Relaxed structures: CaPdAg4

In CaPdAg4, every Ag atom was replaced by Cu or Au. Each began in the structure of CaPdAg4, and the atoms and the lattice relaxed within its symmetry.

CaPdAg4 (F-43m), relaxed in OFR2 (VASP):
{"group": "F-43m", "cell": {"a": 7.657}, "sites": [["Ag", "16e", 0.1246, 0.1246, 0.3754], ["Ca", "4a", 0, 0, 0], ["Pd", "4d", 0.25, 0.25, 0.75]]}

CaPdAg4 (F-43m), relaxed in HISS (our DFT code):
{"group": "F-43m", "cell": {"a": 7.803}, "sites": [["Ag", "16e", 0.1246, 0.1246, 0.3754], ["Ca", "4a", 0, 0, 0], ["Pd", "4d", 0.25, 0.25, 0.75]]}

CaPdCu4 (F-43m), relaxed in PBEsol (our DFT code):
{"group": "F-43m", "cell": {"a": 6.972}, "sites": [["Ca", "4a", 0, 0, 0], ["Cu", "16e", 0.1242, 0.1242, 0.6242], ["Pd", "4c", 0.25, 0.25, 0.25]]}

CaPdCu4 (F-43m), relaxed in LDA (GPAW):
{"group": "F-43m", "cell": {"a": 6.893}, "sites": [["Ca", "4a", 0, 0, 0], ["Cu", "16e", 0.1242, 0.1242, 0.6242], ["Pd", "4c", 0.25, 0.25, 0.25]]}

CaPdCu4 (F-43m), relaxed in OFR2 (VASP):
{"group": "F-43m", "cell": {"a": 6.985}, "sites": [["Ca", "4a", 0, 0, 0], ["Cu", "16e", 0.1242, 0.1242, 0.6242], ["Pd", "4c", 0.25, 0.25, 0.25]]}

CaPdCu4 (F-43m), relaxed in HSE06 (our DFT code):
{"group": "F-43m", "cell": {"a": 7.115}, "sites": [["Ca", "4a", 0, 0, 0], ["Cu", "16e", 0.1242, 0.1242, 0.3758], ["Pd", "4d", 0.25, 0.25, 0.75]]}

CaPdCu4 (F-43m), relaxed in HISS (our DFT code):
{"group": "F-43m", "cell": {"a": 7.116}, "sites": [["Ca", "4a", 0, 0, 0], ["Cu", "16e", 0.1242, 0.1242, 0.3758], ["Pd", "4d", 0.25, 0.25, 0.75]]}

CaPdAu4 (F-43m), relaxed in PBEsol (our DFT code):
{"group": "F-43m", "cell": {"a": 7.669}, "sites": [["Au", "16e", 0.1246, 0.1246, 0.6246], ["Ca", "4a", 0, 0, 0], ["Pd", "4c", 0.25, 0.25, 0.25]]}

CaPdAu4 (F-43m), relaxed in LDA (GPAW):
{"group": "F-43m", "cell": {"a": 7.638}, "sites": [["Au", "16e", 0.1247, 0.1247, 0.3753], ["Ca", "4a", 0, 0, 0], ["Pd", "4d", 0.25, 0.25, 0.75]]}

CaPdAu4 (F-43m), relaxed in OFR2 (VASP):
{"group": "F-43m", "cell": {"a": 7.683}, "sites": [["Au", "16e", 0.1246, 0.1246, 0.3754], ["Ca", "4a", 0, 0, 0], ["Pd", "4d", 0.25, 0.25, 0.75]]}

CaPdAu4 (F-43m), relaxed in HSE06 (our DFT code):
{"group": "F-43m", "cell": {"a": 7.764}, "sites": [["Au", "16e", 0.1246, 0.1246, 0.6246], ["Ca", "4a", 0, 0, 0], ["Pd", "4c", 0.25, 0.25, 0.25]]}

CaPdAu4 (F-43m), relaxed in HISS (our DFT code):
{"group": "F-43m", "cell": {"a": 7.762}, "sites": [["Au", "16e", 0.1246, 0.1246, 0.3754], ["Ca", "4a", 0, 0, 0], ["Pd", "4d", 0.25, 0.25, 0.75]]}

CaPdCu4 (F-43m), held on the lattice of CaPdAg4, relaxed in r2SCAN (our DFT code):
{"group": "F-43m", "cell": {"a": 7.724}, "sites": [["Ca", "4a", 0, 0, 0], ["Cu", "16e", 0.1228, 0.1228, 0.6228], ["Pd", "4c", 0.25, 0.25, 0.25]]}

CaPdCu4 (F-43m), held on the lattice of CaPdAg4, relaxed in PBEsol (our DFT code):
{"group": "F-43m", "cell": {"a": 7.643}, "sites": [["Ca", "4a", 0, 0, 0], ["Cu", "16e", 0.1231, 0.1231, 0.6231], ["Pd", "4c", 0.25, 0.25, 0.25]]}

CaPdCu4 (F-43m), held on the lattice of CaPdAg4, relaxed in LDA (GPAW):
{"group": "F-43m", "cell": {"a": 7.542}, "sites": [["Ca", "4a", 0, 0, 0], ["Cu", "16e", 0.1231, 0.1231, 0.6231], ["Pd", "4c", 0.25, 0.25, 0.25]]}

CaPdCu4 (F-43m), held on the lattice of CaPdAg4, relaxed in OFR2 (VASP):
{"group": "F-43m", "cell": {"a": 7.656}, "sites": [["Ca", "4a", 0, 0, 0], ["Cu", "16e", 0.1233, 0.1233, 0.3767], ["Pd", "4d", 0.25, 0.25, 0.75]]}

CaPdCu4 (F-43m), held on the lattice of CaPdAg4, relaxed in HSE06 (our DFT code):
{"group": "F-43m", "cell": {"a": 7.792}, "sites": [["Ca", "4a", 0, 0, 0], ["Cu", "16e", 0.1234, 0.1234, 0.6234], ["Pd", "4c", 0.25, 0.25, 0.25]]}

CaPdCu4 (F-43m), held on the lattice of CaPdAg4, relaxed in HISS (our DFT code):
{"group": "F-43m", "cell": {"a": 7.803}, "sites": [["Ca", "4a", 0, 0, 0], ["Cu", "16e", 0.1233, 0.1233, 0.6233], ["Pd", "4c", 0.25, 0.25, 0.25]]}
